Relaxed structures: GaAlN2

Biaxial strain was applied to GaAlN2 in the (0001) plane. Positive strain is tensile. Indices refer to the conventional cell of the ordered crystal (R3m). On the cubic axes of the simpler crystal in which Al and Ga aren't told apart, (0001) is of the type {111}. The atoms and the rest of the lattice relaxed, so that the only stress is the imposed one.

GaAlN2 (R3m), relaxed in PBE (VASP):
{"group": "R3m", "cell": {"a": 3.164, "c": 15.503}, "sites": [["Al", "3a", 0, 0, 0.4997], ["Ga", "3a", 0, 0, 0.0002], ["N", "3a", 0, 0, 0.1279], ["N", "3a", 0, 0, 0.6222]]}

GaAlN2 (R3m), relaxed in PW91 (GPAW):
{"group": "R3m", "cell": {"a": 3.181, "c": 15.598}, "sites": [["Al", "3a", 0, 0, 0.4997], ["Ga", "3a", 0, 0, 0.0003], ["N", "3a", 0, 0, 0.1286], ["N", "3a", 0, 0, 0.6213]]}

GaAlN2 (R3m), +1% biaxial strain in the (0001) plane, relaxed in PBE (VASP):
{"group": "R3m", "cell": {"a": 3.196, "c": 15.445}, "sites": [["Al", "3a", 0, 0, 0.5005], ["Ga", "3a", 0, 0, 0.0002], ["N", "3a", 0, 0, 0.3775], ["N", "3a", 0, 0, 0.8718]]}

GaAlN2 (R3m), +1% biaxial strain in the (0001) plane, relaxed in LDA (CP2K):
{"group": "R3m", "cell": {"a": 3.148, "c": 15.201}, "sites": [["Al", "3a", 0, 0, 0.5005], ["Ga", "3a", 0, 0, 0.0002], ["N", "3a", 0, 0, 0.3774], ["N", "3a", 0, 0, 0.8719]]}

GaAlN2 (R3m), +2% biaxial strain in the (0001) plane, relaxed in PBE (VASP):
{"group": "R3m", "cell": {"a": 3.228, "c": 15.389}, "sites": [["Al", "3a", 0, 0, 0.4993], ["Ga", "3a", 0, 0, 0.9995], ["N", "3a", 0, 0, 0.1285], ["N", "3a", 0, 0, 0.6228]]}

GaAlN2 (R3m), +2% biaxial strain in the (0001) plane, relaxed in LDA (CP2K):
{"group": "R3m", "cell": {"a": 3.179, "c": 15.142}, "sites": [["Al", "3a", 0, 0, 0.4992], ["Ga", "3a", 0, 0, 0.9994], ["N", "3a", 0, 0, 0.1284], ["N", "3a", 0, 0, 0.6229]]}

GaAlN2 (R3m), +3% biaxial strain in the (0001) plane, relaxed in PBE (VASP):
{"group": "R3m", "cell": {"a": 3.259, "c": 15.335}, "sites": [["Al", "3a", 0, 0, 0.5009], ["Ga", "3a", 0, 0, 0.0008], ["N", "3a", 0, 0, 0.377], ["N", "3a", 0, 0, 0.8713]]}

GaAlN2 (R3m), +3% biaxial strain in the (0001) plane, relaxed in PW91 (GPAW):
{"group": "R3m", "cell": {"a": 3.277, "c": 15.406}, "sites": [["Al", "3a", 0, 0, 0.501], ["Ga", "3a", 0, 0, 0.0008], ["N", "3a", 0, 0, 0.3776], ["N", "3a", 0, 0, 0.8706]]}

GaAlN2 (R3m), +3% biaxial strain in the (0001) plane, relaxed in r2SCAN (VASP):
{"group": "R3m", "cell": {"a": 3.231, "c": 15.198}, "sites": [["Al", "3a", 0, 0, 0.499], ["Ga", "3a", 0, 0, 0.9992], ["N", "3a", 0, 0, 0.1286], ["N", "3a", 0, 0, 0.6232]]}

GaAlN2 (R3m), +3% biaxial strain in the (0001) plane, relaxed in LDA (CP2K):
{"group": "R3m", "cell": {"a": 3.21, "c": 15.084}, "sites": [["Al", "3a", 0, 0, 0.499], ["Ga", "3a", 0, 0, 0.9991], ["N", "3a", 0, 0, 0.1287], ["N", "3a", 0, 0, 0.6232]]}

GaAlN2 (R3m), +3% biaxial strain in the (0001) plane, other dimensions held, relaxed in PBE (VASP):
{"group": "R3m", "cell": {"a": 3.259, "c": 15.503}, "sites": [["Al", "3a", 0, 0, 0.5007], ["Ga", "3a", 0, 0, 0.0005], ["N", "3a", 0, 0, 0.3772], ["N", "3a", 0, 0, 0.8716]]}

GaAlN2 (R3m), +3% biaxial strain in the (0001) plane, other dimensions held, relaxed in LDA (CP2K):
{"group": "R3m", "cell": {"a": 3.21, "c": 15.262}, "sites": [["Al", "3a", 0, 0, 0.4993], ["Ga", "3a", 0, 0, 0.9994], ["N", "3a", 0, 0, 0.1283], ["N", "3a", 0, 0, 0.623]]}
